Relaxed structures from a DFT study of interstitial Ti in AlN (P63mc)

They can include metastable forms and reference structures, such as a clean host or a free molecule. Learned potentials proposed many of the starting structures, and made any amorphous part.

A periodic cell (Al32N32Ti, charge +4), relaxed in r2SCAN:
65
Lattice="7.7677 2.6908 -4.9791 -1.5535 8.0724 -4.9791 7.7677 2.6908 4.9791" pbc="T T T"
Al 6.213 8.827 -8.385
N 4.733 9.934 -8.039
N 7.686 9.933 -8.031
Al 3.121 8.98 -7.449
Ti 6.219 10.511 -6.496
N 4.669 6.337 -5.575
N 3.104 8.982 -5.557
N 7.76 6.325 -5.544
N 9.345 8.979 -5.538
N 10.845 11.663 -5.529
N 6.22 9.063 -5.385
Al 0.084 7.246 -5.061
Al 12.343 12.638 -5.06
Al 7.758 4.537 -4.994
Al 3.107 7.194 -4.96
Al 9.345 7.184 -4.973
Al 10.902 9.861 -4.957
Al 6.212 7.172 -4.932
Al 4.513 9.822 -4.752
Al 7.935 9.818 -4.75
N 13.99 9.756 -3.188
N 1.51 4.523 -3.071
N 7.764 4.474 -3.065
N 4.55 4.563 -3.139
N 10.977 4.565 -3.119
N 3.056 7.224 -3.066
N 9.341 7.193 -3.081
N 12.46 7.189 -3.096
N 10.904 9.894 -3.07
N 6.21 7.197 -3.022
N 4.672 9.883 -2.922
N 7.796 9.88 -2.921
Al 6.068 3.746 -2.706
Al 9.457 3.743 -2.715
Al -0.002 3.615 -2.46
Al 3.056 3.621 -2.504
Al 1.535 6.294 -2.451
Al 4.601 6.325 -2.511
Al 7.8 6.305 -2.5
Al 10.901 6.331 -2.494
Al 12.442 8.985 -2.493
Al 3.096 8.973 -2.427
Al 6.231 8.969 -2.405
Al 9.39 8.963 -2.439
N 6.296 3.512 -0.656
N 9.254 3.506 -0.657
N 3.122 3.608 -0.618
N 4.643 6.244 -0.636
N 7.81 6.262 -0.622
N 10.853 6.281 -0.603
N 9.345 8.978 -0.559
N 1.562 0.958 -0.533
N 13.96 6.345 -0.547
N 6.213 8.96 -0.405
Al 6.215 7.018 -0.117
Al 3.14 1.851 -0.037
Al 4.638 4.49 -0.008
Al 10.874 4.513 0.01
Al 9.323 7.195 0.018
Al 12.368 7.238 -0.047
Al 7.79 4.575 0.096
N 7.791 4.492 1.944
N 10.878 4.502 1.899
Al 6.22 3.64 2.538
Al 9.347 3.63 2.549

A periodic cell (Al32N32Ti, charge +2, atomic moments summing to 1.6 μB), relaxed in r2SCAN:
65
Lattice="7.7677 2.6908 -4.9791 -1.5535 8.0724 -4.9791 7.7677 2.6908 4.9791" pbc="T T T"
N 4.658 9.905 -8.081
N 7.772 9.892 -8.077
Al 3.117 8.963 -7.46
Al 6.201 8.932 -7.417
Al 7.768 4.604 -5.861
N 7.763 6.387 -5.689
N 4.699 6.263 -5.57
N 3.105 8.957 -5.567
N 9.31 8.952 -5.574
N 10.788 11.593 -5.618
N 6.201 8.971 -5.55
Al 12.272 12.454 -5.108
Al 4.677 4.481 -4.965
Al 3.156 7.157 -4.994
Al 6.223 7.17 -4.964
Al 9.31 7.16 -4.986
Al 4.646 9.837 -4.951
Al 7.768 9.828 -4.959
Al 10.854 9.83 -4.986
Ti 7.772 2.938 -4.133
N 1.586 4.519 -3.12
N 4.652 4.487 -3.065
N 10.878 4.481 -3.079
N 9.307 7.137 -3.09
N 3.11 7.162 -3.107
N 6.229 7.157 -3.062
N 12.388 7.189 -3.076
N 4.654 9.819 -3.061
N 7.784 9.815 -3.069
N 10.885 9.872 -3.094
N 13.941 9.895 -3.111
N 7.763 4.445 -2.796
Al 3.102 3.597 -2.485
Al 1.576 6.286 -2.489
Al 4.657 6.279 -2.496
Al 10.864 6.268 -2.488
Al 3.083 8.929 -2.533
Al 6.223 8.948 -2.495
Al 9.363 8.925 -2.539
Al 12.425 8.969 -2.484
Al 7.768 6.26 -2.442
Al 6.122 3.641 -2.324
Al 9.405 3.638 -2.326
N 1.57 0.858 -0.655
N 13.973 6.24 -0.652
N 9.425 8.908 -0.653
N 3.088 3.577 -0.594
N 10.907 6.248 -0.592
N 4.65 6.281 -0.601
N 6.217 9.013 -0.57
N 6.177 3.581 -0.455
N 9.323 3.577 -0.456
N 7.771 6.294 -0.514
Al 7.935 9.757 -0.128
Al 3.1 1.793 0.002
Al 4.606 4.502 0.024
Al 7.751 4.492 0.031
Al 10.881 4.487 0.031
Al 6.187 7.186 -0.01
Al 9.375 7.151 -0.017
N 10.909 4.496 1.906
N 7.766 4.501 2.061
Al 6.117 3.532 2.396
Al 9.415 3.525 2.396
Al 7.769 6.428 2.36

A periodic cell (Al32N32Ti, atomic moments summing to 1.7 μB), relaxed in r2SCAN:
65
Lattice="7.7677 2.6908 -4.9791 -1.5535 8.0724 -4.9791 7.7677 2.6908 4.9791" pbc="T T T"
N 4.498 9.776 -8.173
Al 6.205 9.061 -7.378
N 4.707 6.264 -5.553
N 7.772 6.425 -5.648
N 9.315 8.973 -5.562
N 10.751 11.584 -5.649
N 3.096 8.955 -5.539
N 6.191 8.985 -5.496
Al 7.765 4.714 -5.107
Al 12.229 12.446 -5.108
Al 3.163 7.15 -4.976
Al 6.213 7.206 -4.951
Al 9.336 7.198 -4.978
Al 10.863 9.842 -4.978
Al 7.759 9.872 -4.953
Al 4.682 4.473 -4.927
Al 4.638 9.88 -4.937
Ti 7.765 2.693 -4.04
N 7.765 4.672 -3.193
N 0.163 7.083 -3.192
N 1.606 4.46 -3.093
N 10.822 4.467 -3.056
N 3.155 7.143 -3.093
N 6.214 7.208 -3.055
N 9.337 7.179 -3.091
N 12.412 7.186 -3.054
N 10.88 9.851 -3.091
N 13.971 9.922 -3.056
N 4.704 4.461 -3.028
N 4.627 9.87 -3.034
N 7.772 9.864 -3.043
Al 3.142 3.568 -2.47
Al 1.616 6.243 -2.492
Al 4.696 6.259 -2.47
Al 7.773 6.337 -2.475
Al 10.871 6.259 -2.477
Al 3.047 8.932 -2.542
Al 9.358 8.948 -2.541
Al 6.2 8.984 -2.481
Al 12.444 8.983 -2.477
Al 10.827 11.627 -2.475
Al 6.289 3.544 -2.393
Al 9.238 3.551 -2.399
N 9.453 8.893 -0.672
N 1.536 0.888 -0.578
N 3.103 3.581 -0.571
N 10.911 6.246 -0.574
N 4.664 6.286 -0.571
N 7.775 6.296 -0.559
N 13.995 6.271 -0.573
N 6.213 8.989 -0.578
N 6.189 3.602 -0.513
N 9.296 3.601 -0.517
Al 7.969 9.752 -0.13
Al 3.083 1.788 0.038
Al 4.641 4.497 0.031
Al 7.745 4.497 0.042
Al 10.848 4.471 0.028
Al 9.372 7.14 0.003
Al 6.208 7.199 0.038
N 7.747 4.513 1.945
N 10.847 4.47 1.924
Al 7.77 6.35 2.437
Al 6.191 3.602 2.502
Al 9.302 3.593 2.497

A periodic cell (Al32N32Ti, charge -2), relaxed in r2SCAN:
65
Lattice="7.7677 2.6908 -4.9791 -1.5535 8.0724 -4.9791 7.7677 2.6908 4.9791" pbc="T T T"
Ti 6.218 10.762 -9.029
N 4.429 9.759 -8.162
Al 6.211 9.119 -7.416
N 7.775 6.41 -5.651
N 10.765 11.589 -5.651
N 4.693 6.27 -5.551
N 3.089 8.951 -5.523
N 6.195 8.967 -5.506
N 9.333 8.963 -5.546
Al 7.759 4.693 -5.063
Al 12.244 12.462 -5.063
Al 3.15 7.152 -4.962
Al 6.216 7.196 -4.955
Al 9.335 7.184 -4.97
Al 4.648 9.878 -4.966
Al 7.756 9.873 -4.983
Al 10.875 9.851 -4.97
Al 4.689 4.469 -4.924
N 7.747 4.74 -3.183
N 0.238 7.037 -3.187
N 1.63 4.435 -3.08
N 10.822 4.472 -3.051
N 3.188 7.135 -3.08
N 6.213 7.227 -3.06
N 9.339 7.197 -3.085
N 12.397 7.194 -3.057
N 10.866 9.841 -3.085
N 4.621 9.879 -3.057
N 7.763 9.87 -3.067
N 13.968 9.919 -3.05
N 4.709 4.457 -3.026
Al 3.166 3.549 -2.464
Al 1.644 6.227 -2.478
Al 4.723 6.248 -2.464
Al 10.859 6.257 -2.472
Al 7.769 6.356 -2.463
Al 3.046 8.932 -2.542
Al 6.191 8.993 -2.481
Al 9.34 8.96 -2.536
Al 12.439 8.994 -2.473
Al 10.809 11.621 -2.463
Al 6.34 3.515 -2.431
Al 9.189 3.519 -2.436
N 9.442 8.9 -0.671
N 1.556 0.899 -0.602
N 3.111 3.581 -0.564
N 4.668 6.279 -0.565
N 10.898 6.256 -0.571
N 13.968 6.287 -0.601
N 6.214 8.967 -0.603
N 6.183 3.605 -0.519
N 9.312 3.606 -0.525
N 7.774 6.304 -0.543
Al 7.953 9.759 -0.08
Al 3.07 1.779 0.046
Al 4.645 4.495 0.03
Al 7.749 4.49 0.014
Al 10.858 4.473 0.024
Al 6.209 7.217 0.046
Al 9.363 7.151 0.018
N 7.738 4.513 1.922
N 10.831 4.461 1.919
Al 7.771 6.35 2.437
Al 6.18 3.608 2.498
Al 9.29 3.597 2.499

A periodic cell (Al32N32Ti, charge -1, atomic moments summing to 0.8 μB), relaxed in r2SCAN:
65
Lattice="7.7677 2.6908 -4.9791 -1.5535 8.0724 -4.9791 7.7677 2.6908 4.9791" pbc="T T T"
Ti 6.22 10.762 -9.033
N 4.477 9.743 -8.168
Al 6.203 9.084 -7.382
N 7.771 6.432 -5.652
N 10.742 11.58 -5.652
N 4.697 6.263 -5.553
N 9.322 8.969 -5.557
N 3.088 8.955 -5.534
N 6.191 8.982 -5.492
Al 7.784 4.722 -5.085
Al 12.227 12.425 -5.084
Al 3.155 7.153 -4.969
Al 6.209 7.205 -4.955
Al 9.339 7.194 -4.971
Al 10.867 9.841 -4.971
Al 4.637 9.881 -4.95
Al 7.759 9.871 -4.96
Al 4.693 4.466 -4.928
N 7.786 4.704 -3.189
N 0.189 7.071 -3.189
N 1.619 4.453 -3.086
N 10.827 4.471 -3.055
N 3.168 7.135 -3.085
N 6.218 7.217 -3.062
N 9.338 7.19 -3.085
N 12.413 7.185 -3.056
N 10.87 9.845 -3.085
N 13.97 9.917 -3.055
N 4.705 4.46 -3.034
N 4.621 9.874 -3.045
N 7.764 9.868 -3.05
Al 3.156 3.556 -2.468
Al 1.62 6.241 -2.488
Al 4.713 6.252 -2.468
Al 7.773 6.342 -2.471
Al 10.866 6.261 -2.477
Al 3.047 8.929 -2.544
Al 6.191 8.987 -2.48
Al 9.347 8.955 -2.536
Al 12.44 8.987 -2.477
Al 10.822 11.624 -2.471
Al 6.322 3.525 -2.431
Al 9.219 3.542 -2.399
N 9.443 8.899 -0.669
N 1.541 0.907 -0.591
N 3.11 3.583 -0.568
N 4.666 6.279 -0.568
N 7.77 6.304 -0.555
N 10.906 6.255 -0.574
N 13.997 6.269 -0.577
N 6.199 8.979 -0.59
N 6.189 3.602 -0.524
N 9.299 3.602 -0.511
Al 7.956 9.761 -0.104
Al 3.075 1.787 0.039
Al 4.647 4.493 0.027
Al 7.742 4.499 0.029
Al 10.847 4.475 0.025
Al 9.365 7.146 0.01
Al 6.203 7.209 0.039
N 7.74 4.515 1.934
N 10.84 4.462 1.918
Al 7.772 6.351 2.435
Al 6.192 3.601 2.509
Al 9.294 3.599 2.498

A periodic cell (Al32N32Ti, charge +1, atomic moments summing to 2.3 μB), relaxed in r2SCAN:
65
Lattice="7.7677 2.6908 -4.9791 -1.5535 8.0724 -4.9791 7.7677 2.6908 4.9791" pbc="T T T"
N 4.626 9.887 -8.075
N 7.809 9.87 -8.072
Al 3.113 8.964 -7.457
Al 6.205 8.963 -7.438
Al 7.765 4.586 -5.805
N 7.762 6.386 -5.692
N 4.697 6.264 -5.568
N 3.105 8.949 -5.561
N 9.321 8.944 -5.566
N 6.204 8.973 -5.561
N 10.794 11.59 -5.622
Al 12.273 12.465 -5.089
Al 4.677 4.475 -4.967
Al 3.153 7.155 -4.989
Al 6.225 7.173 -4.969
Al 9.309 7.154 -4.984
Al 4.645 9.834 -4.959
Al 7.773 9.823 -4.966
Al 10.859 9.831 -4.984
Ti 7.774 2.939 -4.164
N 1.594 4.511 -3.109
N 4.657 4.484 -3.064
N 10.873 4.479 -3.077
N 9.309 7.149 -3.089
N 3.12 7.156 -3.103
N 6.226 7.174 -3.068
N 12.38 7.191 -3.083
N 4.649 9.818 -3.073
N 7.782 9.813 -3.077
N 10.883 9.871 -3.093
N 13.939 9.899 -3.101
N 7.763 4.498 -2.674
Al 3.111 3.589 -2.484
Al 1.582 6.281 -2.483
Al 4.669 6.274 -2.497
Al 10.857 6.265 -2.488
Al 3.081 8.93 -2.533
Al 9.359 8.932 -2.536
Al 6.217 8.959 -2.492
Al 12.425 8.97 -2.483
Al 7.766 6.284 -2.429
Al 6.156 3.633 -2.34
Al 9.37 3.628 -2.342
N 1.607 0.851 -0.688
N 13.931 6.234 -0.684
N 9.425 8.91 -0.651
N 3.088 3.573 -0.593
N 10.896 6.248 -0.592
N 4.655 6.279 -0.6
N 6.214 9.009 -0.577
N 6.164 3.57 -0.457
N 9.335 3.562 -0.458
N 7.769 6.326 -0.493
Al 7.934 9.766 -0.108
Al 3.095 1.784 0.003
Al 4.608 4.496 0.019
Al 7.752 4.494 -0.04
Al 10.882 4.481 0.023
Al 6.185 7.198 0.002
Al 9.375 7.158 -0.005
N 10.908 4.494 1.896
N 7.761 4.499 2.044
Al 6.121 3.537 2.387
Al 9.403 3.53 2.386
Al 7.768 6.41 2.358

A periodic cell (Al32N32Ti, charge +3, atomic moments summing to 0.8 μB), relaxed in r2SCAN:
65
Lattice="7.7677 2.6908 -4.9791 -1.5535 8.0724 -4.9791 7.7677 2.6908 4.9791" pbc="T T T"
Al 6.217 8.848 -8.39
N 4.688 9.934 -8.079
N 7.737 9.934 -8.075
Al 3.115 8.988 -7.453
Ti 6.213 10.413 -6.566
N 4.674 6.337 -5.573
N 3.104 8.987 -5.555
N 7.758 6.317 -5.543
N 9.338 8.982 -5.538
N 10.844 11.664 -5.537
N 6.219 9.046 -5.313
Al 0.096 7.252 -5.063
Al 12.337 12.643 -5.063
Al 7.76 4.526 -4.977
Al 3.115 7.198 -4.962
Al 9.337 7.187 -4.974
Al 10.897 9.867 -4.96
Al 6.215 7.182 -4.923
Al 4.525 9.849 -4.764
Al 7.917 9.845 -4.763
N 13.991 9.769 -3.194
N 1.514 4.523 -3.069
N 4.555 4.564 -3.136
N 10.97 4.568 -3.119
N 3.068 7.225 -3.067
N 9.337 7.191 -3.08
N 12.453 7.201 -3.088
N 10.9 9.896 -3.07
N 7.766 4.457 -3.05
N 6.213 7.186 -3.008
N 4.666 9.889 -2.922
N 7.803 9.885 -2.921
Al 6.055 3.733 -2.633
Al 9.472 3.727 -2.634
Al -0.004 3.61 -2.468
Al 3.058 3.621 -2.501
Al 1.54 6.298 -2.457
Al 4.605 6.322 -2.504
Al 7.8 6.29 -2.493
Al 10.903 6.332 -2.492
Al 12.444 8.995 -2.492
Al 3.097 8.979 -2.433
Al 6.232 8.973 -2.421
Al 9.385 8.964 -2.443
N 1.561 0.96 -0.552
N 6.248 3.541 -0.635
N 9.296 3.531 -0.64
N 3.113 3.613 -0.613
N 4.637 6.249 -0.629
N 7.814 6.254 -0.617
N 10.861 6.284 -0.601
N 13.965 6.348 -0.56
N 9.356 8.973 -0.564
N 6.217 8.962 -0.416
Al 6.22 7.019 -0.123
Al 3.131 1.851 -0.033
Al 4.645 4.486 -0.005
Al 10.863 4.507 0.009
Al 9.324 7.189 0.017
Al 12.379 7.235 -0.041
Al 7.785 4.529 0.057
N 7.786 4.495 1.925
N 10.875 4.507 1.902
Al 6.221 3.646 2.528
Al 9.338 3.637 2.536

A periodic cell (Al32N32Ti, charge +4), relaxed in r2SCAN:
65
Lattice="7.7677 2.6908 -4.9791 -1.5535 8.0724 -4.9791 7.7677 2.6908 4.9791" pbc="T T T"
N 7.723 9.833 -8.058
N 4.548 9.939 -8.114
Al 6.038 9.081 -7.632
Ti 7.955 7.961 -6.476
N 4.69 6.281 -5.577
N 6.311 8.923 -5.626
N 3.12 9.015 -5.612
N 10.837 11.646 -5.569
N 7.81 6.396 -5.438
N 9.244 8.882 -5.447
Al 3.223 7.273 -5.069
Al 4.659 4.501 -4.95
Al 4.638 9.886 -4.984
Al 12.349 12.611 -5.019
Al 7.752 4.513 -4.944
Al 10.844 9.878 -4.948
Al 6.122 7.138 -4.813
Al 7.763 9.975 -4.815
Al 9.47 7.1 -4.672
Al 1.639 6.399 -3.299
N 3.195 7.251 -3.166
N 1.463 4.541 -3.072
N 4.595 4.527 -3.06
N 10.874 4.481 -3.073
N 12.439 7.189 -3.072
N 4.664 9.871 -3.096
N 14.001 9.934 -3.08
N 7.753 4.502 -3.03
N 6.208 7.179 -2.963
N 7.769 9.879 -2.962
N 10.86 9.88 -3.035
N 9.332 7.178 -2.828
Al 6.146 3.63 -2.509
Al 9.334 3.591 -2.483
Al 3.107 8.987 -2.486
Al 6.181 8.996 -2.451
Al 12.44 8.968 -2.483
Al 10.812 11.707 -2.511
Al 3.073 3.614 -2.432
Al 10.949 6.244 -2.424
Al 4.615 6.285 -2.442
Al 7.739 6.261 -2.392
Al 9.331 9.016 -2.391
N 1.531 0.956 -0.558
N 6.186 3.564 -0.632
N 9.339 3.572 -0.599
N 4.603 6.28 -0.557
N 10.909 6.265 -0.552
N 13.983 6.331 -0.588
N 6.152 9.015 -0.571
N 3.108 3.595 -0.534
N 7.726 6.259 -0.401
N 9.325 9.026 -0.4
Al 7.748 4.344 -0.09
Al 6.095 7.248 -0.058
Al 9.372 7.155 -0.148
Al 7.657 9.944 -0.053
Al 3.122 1.8 0.016
Al 4.67 4.481 0.018
Al 10.866 4.487 0.029
Al 7.715 6.15 1.659
N 7.753 4.379 1.813
N 10.814 4.531 1.918
Al 6.207 3.589 2.495
Al 9.302 3.634 2.535

A periodic cell (Al32N32Ti, charge +4), relaxed in r2SCAN:
65
Lattice="7.7677 2.6908 -4.9791 -1.5535 8.0724 -4.9791 7.7677 2.6908 4.9791" pbc="T T T"
N 7.728 9.868 -8.077
N 4.626 9.923 -8.032
Al 6.23 8.933 -7.441
N 7.783 6.25 -5.626
N 4.659 6.262 -5.559
N 6.236 8.93 -5.56
N 9.302 8.886 -5.638
N 3.114 9.024 -5.54
N 10.877 11.595 -5.351
Al 10.875 9.652 -5.143
Al 12.528 12.596 -5.074
Al 7.802 4.493 -5.035
Al 6.241 7.135 -4.996
Al 9.315 7.115 -5.02
Al 3.109 7.172 -5.01
Al 7.786 9.817 -4.987
Al 4.764 9.758 -4.841
Ti 10.868 11.468 -3.266
N 1.438 4.525 -3.165
N 10.884 9.63 -3.189
N 4.661 4.401 -3.059
N 7.879 4.524 -3.144
N 6.237 7.139 -3.106
N 9.352 7.127 -3.128
N 12.455 7.121 -3.065
N 3.104 7.155 -3.071
N 7.794 9.847 -3.097
N 13.933 9.859 -3.099
N 10.897 4.446 -2.981
N 4.685 9.826 -2.982
Al 2.943 3.73 -2.657
Al 6.376 3.721 -2.657
Al 9.326 3.549 -2.47
Al 1.501 6.286 -2.544
Al 4.689 6.26 -2.532
Al 7.797 6.28 -2.516
Al 10.884 6.268 -2.481
Al 3.129 8.922 -2.461
Al 6.264 8.915 -2.481
Al 9.291 8.894 -2.503
Al 12.468 8.9 -2.463
Al 4.654 2.514 -1.537
N 3.201 3.482 -0.683
N 6.129 3.47 -0.689
N 1.552 0.863 -0.601
N 9.295 3.546 -0.584
N 4.702 6.22 -0.647
N 7.751 6.228 -0.624
N 10.859 6.29 -0.583
N 13.99 6.29 -0.573
N 6.235 8.932 -0.591
N 9.33 8.972 -0.622
Al 10.777 4.526 -0.095
Al 9.271 7.184 -0.067
Al 7.747 4.447 -0.024
Al 6.22 7.148 -0.016
Al 12.42 7.164 -0.021
Al 7.771 9.838 -0.012
Al 3.021 1.69 0.139
Al 4.681 4.523 0.067
N 7.761 4.456 1.866
N 10.895 4.548 1.923
Al 7.718 6.263 2.447
Al 9.3 3.548 2.498
Al 6.238 3.566 2.508

A periodic cell (Al32N32Ti, charge +2, atomic moments summing to 1.7 μB), relaxed in r2SCAN:
65
Lattice="7.7677 2.6908 -4.9791 -1.5535 8.0724 -4.9791 7.7677 2.6908 4.9791" pbc="T T T"
N 4.824 9.908 -8.123
N 7.838 9.837 -8.017
Al 6.29 8.949 -7.443
N 4.729 6.238 -5.568
N 7.803 6.245 -5.598
N 3.168 8.944 -5.579
N 6.258 8.945 -5.554
N 9.367 8.932 -5.528
N 10.928 11.639 -5.533
Al 4.717 4.45 -4.979
Al 7.791 4.471 -4.976
Al 6.27 7.144 -4.98
Al 9.359 7.107 -5.041
Al 7.806 9.844 -4.996
Al 10.931 9.836 -4.995
Al 4.718 9.854 -4.967
Al 12.503 12.557 -5.039
Al -0.035 7.096 -4.896
Al 3.245 7.097 -4.895
N 1.591 4.456 -3.071
N 4.711 4.453 -3.085
N 7.824 4.452 -3.081
N 9.366 7.011 -3.144
N 6.266 7.146 -3.086
N 12.429 7.157 -3.082
N 4.704 9.848 -3.072
N 7.827 9.854 -3.07
N 10.899 9.852 -3.067
N 13.999 9.875 -3.084
N 10.935 4.438 -3.041
N 3.169 7.14 -3.036
Al 9.366 8.726 -2.692
Al 11.111 11.743 -2.675
Al 3.159 3.572 -2.494
Al 6.273 3.591 -2.497
Al 9.366 3.562 -2.469
Al 1.616 6.242 -2.461
Al 4.727 6.239 -2.471
Al 7.793 6.225 -2.498
Al 10.929 6.222 -2.464
Al 3.169 8.934 -2.464
Al 6.254 8.931 -2.494
Al 12.479 8.941 -2.48
Ti 9.364 10.734 -1.644
N 1.584 0.878 -0.594
N 3.16 3.572 -0.609
N 6.237 3.557 -0.609
N 9.348 3.572 -0.558
N 4.708 6.25 -0.58
N 7.807 6.273 -0.61
N 10.918 6.254 -0.575
N 14.03 6.263 -0.618
N 6.253 8.931 -0.608
N 9.372 8.931 -0.594
Al 7.765 4.486 -0.061
Al 4.699 4.467 -0.001
Al 10.916 4.462 -0.016
Al 6.249 7.15 -0.002
Al 9.36 7.133 0.012
Al 3.157 1.861 0.081
N 7.687 4.53 1.829
N 10.917 4.438 1.91
Al 9.169 3.676 2.313
Al 6.204 3.576 2.476
Al 7.772 6.292 2.475

A periodic cell (Al32N32Ti, charge +1, atomic moments summing to 2.2 μB), relaxed in r2SCAN:
65
Lattice="7.7677 2.6908 -4.9791 -1.5535 8.0724 -4.9791 7.7677 2.6908 4.9791" pbc="T T T"
N 7.896 9.924 -8.089
N 4.666 9.828 -7.998
Al 6.424 9.066 -7.558
Ti 4.665 8.056 -6.53
N 4.675 6.163 -5.566
N 3.024 9.003 -5.566
N 6.31 8.995 -5.566
N 7.781 6.257 -5.516
N 9.345 8.967 -5.516
N 10.87 11.649 -5.503
Al 0.04 7.189 -4.995
Al 4.661 4.43 -4.924
Al 7.759 4.467 -4.934
Al 3.082 7.135 -4.875
Al 6.263 7.134 -4.872
Al 9.321 7.172 -4.934
Al 4.672 9.889 -4.875
Al 7.804 9.874 -4.924
Al 10.892 9.851 -4.934
Al 12.438 12.53 -4.934
N 12.431 7.016 -3.109
N 1.529 4.501 -3.038
N 4.66 4.456 -3.023
N 7.77 4.466 -3.038
N 10.884 4.466 -3.037
N 3.143 7.158 -3.007
N 6.234 7.151 -3.003
N 9.328 7.163 -3.038
N 4.682 9.824 -3.008
N 7.781 9.862 -3.023
N 10.899 9.861 -3.018
N 13.969 9.861 -3.016
Al 12.438 8.72 -2.578
Al 10.672 11.763 -2.574
Al 3.07 3.612 -2.455
Al 9.337 3.603 -2.453
Al 10.858 6.238 -2.453
Al -0.001 3.575 -2.431
Al 6.225 3.565 -2.44
Al 4.684 6.25 -2.427
Al 1.595 6.274 -2.43
Al 7.788 6.253 -2.433
Al 6.24 8.944 -2.427
Al 3.113 8.952 -2.434
Al 9.335 8.951 -2.44
N 1.538 0.902 -0.57
N 3.083 3.579 -0.57
N 6.228 3.568 -0.555
N 9.313 3.577 -0.565
N 10.869 6.272 -0.565
N 9.335 8.947 -0.555
N 4.675 6.248 -0.52
N 13.983 6.239 -0.537
N 7.774 6.262 -0.539
N 6.236 8.952 -0.52
Al 3.072 1.801 0.044
Al 4.657 4.424 -0.016
Al 7.765 4.472 0.041
Al 10.841 4.491 -0.016
Al 6.229 7.154 0.046
Al 9.319 7.164 0.041
N 7.73 4.478 1.941
N 10.749 4.544 1.866
Al 6.227 3.534 2.549
Al 9.271 3.588 2.524

A periodic cell (Al32N32Ti, charge -1, atomic moments summing to 0.8 μB), relaxed in r2SCAN:
65
Lattice="7.7677 2.6908 -4.9791 -1.5535 8.0724 -4.9791 7.7677 2.6908 4.9791" pbc="T T T"
N 7.793 9.828 -8.061
Al 6.176 8.984 -7.479
Al 3.095 8.85 -7.283
N 4.613 9.863 -7.168
N 10.858 11.635 -5.704
N 7.813 6.217 -5.56
N 4.681 6.336 -5.61
N 9.388 8.946 -5.56
N 6.333 8.898 -5.492
N 2.99 8.884 -5.401
Al 12.765 12.38 -5.375
Al 4.667 9.853 -5.218
Al 7.732 4.395 -4.954
Al 6.273 7.131 -5.001
Al 9.338 7.156 -4.966
Al 7.833 9.83 -4.997
Al 10.929 9.916 -4.966
Al 3.113 7.127 -4.927
N 1.576 4.462 -3.06
N 4.686 4.494 -3.085
N 7.812 4.485 -3.053
N 10.856 4.488 -3.06
N 3.132 7.119 -3.061
N 6.247 7.085 -3.132
N 9.342 7.159 -3.068
N 12.407 7.188 -3.073
N 4.702 9.84 -3.136
N 10.886 9.831 -3.062
N 7.856 9.876 -3.128
N 14.023 9.858 -3.09
Al 6.302 8.912 -2.727
Al 3.124 8.949 -2.599
Al 9.324 3.549 -2.511
Al 0.028 3.566 -2.469
Al 3.113 3.579 -2.454
Al 1.58 6.251 -2.467
Al 4.694 6.263 -2.474
Al 7.804 6.261 -2.474
Al 10.89 6.266 -2.472
Al 9.348 8.938 -2.476
Al 12.456 8.986 -2.521
Al 6.312 3.624 -2.34
N 6.491 8.801 -0.881
N 13.971 6.311 -0.735
N 1.539 0.848 -0.576
N 9.292 3.534 -0.623
N 3.127 3.568 -0.574
N 7.837 6.244 -0.578
N 4.696 6.3 -0.579
N 9.376 8.919 -0.577
N 10.932 6.243 -0.55
N 6.229 3.712 -0.446
Al 10.817 4.382 -0.097
Al 12.47 7.286 -0.1
Al 3.058 1.779 0.039
Al 4.651 4.518 0.027
Al 7.809 4.488 0.042
Al 9.36 7.147 0.027
Al 6.279 7.156 -0.016
Al 7.805 9.812 -0.009
Ti 12.768 5.188 0.933
N 10.886 4.443 1.907
N 7.822 4.48 1.911
Al 6.228 3.582 2.373
Al 9.344 3.56 2.505

A periodic cell (Al32N32Ti, charge +2, atomic moments summing to 1.6 μB), relaxed in r2SCAN:
65
Lattice="7.7677 2.6908 -4.9791 -1.5535 8.0724 -4.9791 7.7677 2.6908 4.9791" pbc="T T T"
N 7.892 9.919 -8.078
N 4.664 9.829 -8.003
Al 6.413 9.062 -7.606
Ti 4.664 8.056 -6.577
N 4.672 6.246 -5.532
N 7.797 6.247 -5.524
N 3.1 8.961 -5.529
N 6.236 8.955 -5.533
N 9.325 8.955 -5.51
N 10.863 11.654 -5.491
Al 0.037 7.187 -4.994
Al 4.659 4.449 -4.922
Al 7.782 4.46 -4.935
Al 3.033 7.107 -4.853
Al 6.311 7.106 -4.853
Al 9.337 7.155 -4.935
Al 4.672 9.945 -4.853
Al 7.786 9.865 -4.922
Al 10.875 9.851 -4.95
Al 12.43 12.544 -4.95
N 12.433 7.021 -3.099
N 1.53 4.503 -3.039
N 4.658 4.466 -3.027
N 7.779 4.464 -3.041
N 10.893 4.461 -3.037
N 3.139 7.156 -2.995
N 6.236 7.15 -2.994
N 9.333 7.156 -3.042
N 4.682 9.83 -2.995
N 7.772 9.858 -3.027
N 10.897 9.863 -3.024
N 13.964 9.863 -3.02
Al 12.436 8.731 -2.629
Al 10.681 11.759 -2.626
Al 3.071 3.613 -2.459
Al 9.342 3.602 -2.453
Al 10.86 6.234 -2.454
Al 0.01 3.569 -2.437
Al 6.227 3.581 -2.45
Al 7.794 6.25 -2.427
Al 1.591 6.269 -2.42
Al 4.684 6.252 -2.417
Al 6.237 8.943 -2.417
Al 9.322 8.941 -2.45
Al 3.113 8.953 -2.423
N 1.561 0.893 -0.574
N 3.102 3.563 -0.574
N 6.227 3.583 -0.564
N 9.304 3.567 -0.565
N 10.872 6.283 -0.566
N 9.321 8.941 -0.564
N 4.666 6.251 -0.507
N 7.774 6.261 -0.536
N 13.984 6.262 -0.531
N 6.23 8.958 -0.507
Al 3.092 1.789 0.047
Al 4.657 4.428 -0.015
Al 7.766 4.478 0.042
Al 10.832 4.496 -0.018
Al 6.228 7.154 0.031
Al 9.314 7.161 0.042
N 7.729 4.476 1.94
N 10.753 4.542 1.873
Al 9.271 3.586 2.52
Al 6.23 3.541 2.559
